Orthorhombic Sc2AgLi from first principles

Sc2AgLi was derived from Sc2AgZn (Cmcm) by replacing Zn by Li.

Method
VASP relaxed the cell in r2SCAN, with PBE PAW potentials (Li_sv, Sc_sv, Ag), a 520 eV cutoff, Gaussian smearing of 0.1 eV. That geometry also served for OFR2 (VASP). A copy was also relaxed with PBEsol (VASP) and the machine-learned potential PET-OMat-S.

Computing times, on virtual CPUs of a shared AMD EPYC server
Method | k-points | One run
r2SCAN (VASP) | 6×6×7 | 3.8 min on 8 CPUs
PBEsol (VASP) | 6×6×7 | 2.9 min on 2 CPUs
OFR2 (VASP) | 6×6×7 | 5.2 min on 2 CPUs
LAK (VASP) | 6×6×7 | 14 min on 2 CPUs
PET-OMat-S | n/a | under 1 s on 1 CPU
One run is the wall time to compute the 8-atom cell from scratch, at fixed geometry with those k-points, plus any analysis of its bands, orbitals and charges, which differs between methods.

OFR2 is an orbital-free form of r2SCAN, made for metals, which takes the density's Laplacian in place of the kinetic energy density. The density of states is a broadened average over interpolated bands, and can be 20% or more from the value at the Fermi level itself.

Structure
Orthorhombic, Cmcm (No. 63), with a = 6.777 Å, b = 9.821 Å, c = 4.850 Å
Sc 8g (0.246, 0.382, 1/4)
Li 4c (0, 0.131, 1/4)
Ag 4c (0, 0.643, 1/4)

Properties
Property | Method and value
Formation energy (eV/atom) | r2SCAN gives −0.078, PBEsol gives −0.076, PET-OMat-S gives −0.079
Volume per atom (Å³) | r2SCAN gives 20.17, PBEsol gives 19.48, PET-OMat-S gives 20.30
Bulk modulus (GPa) | PET-OMat-S gives 56
Density of states at E_F (states/eV per atom) | r2SCAN gives 0.95, PBEsol gives 1.09, OFR2 gives 1.03

It has no band gap in r2SCAN, and the states at the Fermi level are mainly Sc d.

Stability
At 0 K, PET-OMat-S finds no imaginary vibration in a supercell of 64 atoms.